Crystal record: Bi2AsTe (R-3m)

The starting structure is a calculated one from the Alexandria database (agm001948504).

The geometry is from r2SCAN (our DFT code, 500 eV cutoff) under symmetry constraints. Single-point runs followed with r2SCAN+SOC (our DFT code). Values from the hybrid HSE06 (our DFT code) and PBEsol (our DFT code) follow a separate relaxation.

Computing times, on virtual CPUs of a shared AMD EPYC server
Method | k-points | One run
r2SCAN (our DFT code) | 10×10×10 | 74 s on 1 CPU
r2SCAN (VASP) | 10×10×10 | not given
PBEsol (our DFT code) | 10×10×10 | 38 s on 1 CPU
r2SCAN+SOC (our DFT code) | 10×10×10 | 88 s on 2 CPUs
TM (VASP) | 10×10×10 | not given
HSE06 (our DFT code) | 8×8×8 | 63 s on 6 CPUs
RPA@r2SCAN (VASP) | n/a | not given
One run is the wall time to compute the 4-atom cell from scratch, at fixed geometry with those k-points, plus any analysis of its bands, orbitals and charges, which differs between methods. The RPA's time for a cell covers about twenty starts of its program, on the primitive cell and several k-meshes, which count as one run.

The Fermi velocity is from interpolated bands, which at times puts it 10 to 20% too low. HSE06 tends to make a metal's bands too wide and its moments too large, so a GGA is often nearer to measurement. The density of states is a broadened average over interpolated bands, and can be 20% or more from the value at the Fermi level itself.

data_Bi2AsTe
_symmetry_space_group_name_H-M 'R-3m'
_symmetry_Int_Tables_number 166
_cell_length_a 4.515
_cell_length_b 4.515
_cell_length_c 20.48
_cell_angle_alpha 90
_cell_angle_beta 90
_cell_angle_gamma 120
loop_
_atom_site_label
_atom_site_fract_x
_atom_site_fract_y
_atom_site_fract_z
As1 0 0 0
Te1 0 0 0.5
Bi1 0 0 0.2602

At 0 K, PBEsol finds no imaginary vibration at the zone centre. The RPA's numerical error is about 5 meV per atom in a crystal with a clear gap and 15 in one without, or at times three times that, so it doesn't resolve smaller differences. In RPA@r2SCAN (VASP), at the r2SCAN geometry, this crystal's formation energy from the elements is −0.001 eV/atom.

Property | r2SCAN | HSE06 | PBEsol | r2SCAN+SOC
Formation energy (eV/atom) | −0.021 | −0.004 | −0.047 | n/a
Volume per atom (Å³) | 30.12 | 29.63 | 29.19 | n/a
Density of states at E_F (states/eV per atom) | 0.62 | 0.57 | 0.58 | 0.51
Highest phonon at Γ (cm⁻¹) | n/a | n/a | 138 | n/a
Mean Fermi velocity (10⁵ m/s) | 9.2 | 10.1 | 9.4 | 7.7

It has no band gap in r2SCAN, and the states at the Fermi level are mainly Bi p. It has none in HSE06 either. With 13×13×13 k-points in place of 10×10×10, r2SCAN gives a density of states at E_F of 0.54 states/eV per atom and a mean Fermi velocity of 10.4 × 10⁵ m/s.